Computed properties of Ga2AsBr (R3m)

This crystal was modelled from Ga2PCl (R3m; itself made from GaS by substitution) by replacing Cl by Br, then replacing P by As.

Method
rev-vdW-DF2: plane-wave DFT (VASP), gave the structure
PBE0@PBE: hybrid DFT (GPAW), at the rev-vdW-DF2 geometry
LDA: plane-wave DFT (GPAW), relaxed for itself

Computing times, on virtual CPUs of a shared server
Method | k-points | One run
rev-vdW-DF2 (VASP) | 8×8×8 | not given
LDA (GPAW) | 8×8×8 | 96 s on 2 CPUs
PBE0@PBE (GPAW) | 5×5×5 | 3.5 min on 2 CPUs
One run is the wall time to compute the 4-atom cell from scratch, at fixed geometry with those k-points, plus any analysis of its bands, orbitals and charges, which differs between methods.

The formation energy's elemental references include the Br2 molecule. In LDA, the valence edge lies off the points of symmetry and was only roughly located, which at times puts the hole mass 10% or more off.

Structure
Trigonal, R3m (No. 160, hexagonal axes), with a = 4.045 Å, c = 23.946 Å
As 3a (0, 0, 0.2416)
Br 3a (0, 0, 0.7747)
Ga 3a (0, 0, 0.0466), 3a (0, 0, 0.9371)

Properties
Property | Method and value
Band gap (eV) | rev-vdW-DF2 gives 1.16, PBE0@PBE gives 2.39, LDA gives 1.04
Formation energy (eV/atom) | rev-vdW-DF2 gives −0.328
Volume per atom (Å³) | rev-vdW-DF2 gives 28.27, LDA gives 26.24
Harmonic-mean electron mass (m_e) | LDA gives 0.388
Harmonic-mean hole mass (m_e) | LDA gives 0.55

In rev-vdW-DF2 the gap is direct; the valence edge is mainly As p and Ga p; the conduction edge is mainly As p and Ga s. Local-orbital LDA in the program GPAW disagrees on the harmonic-mean electron mass, giving 0.171 m_e.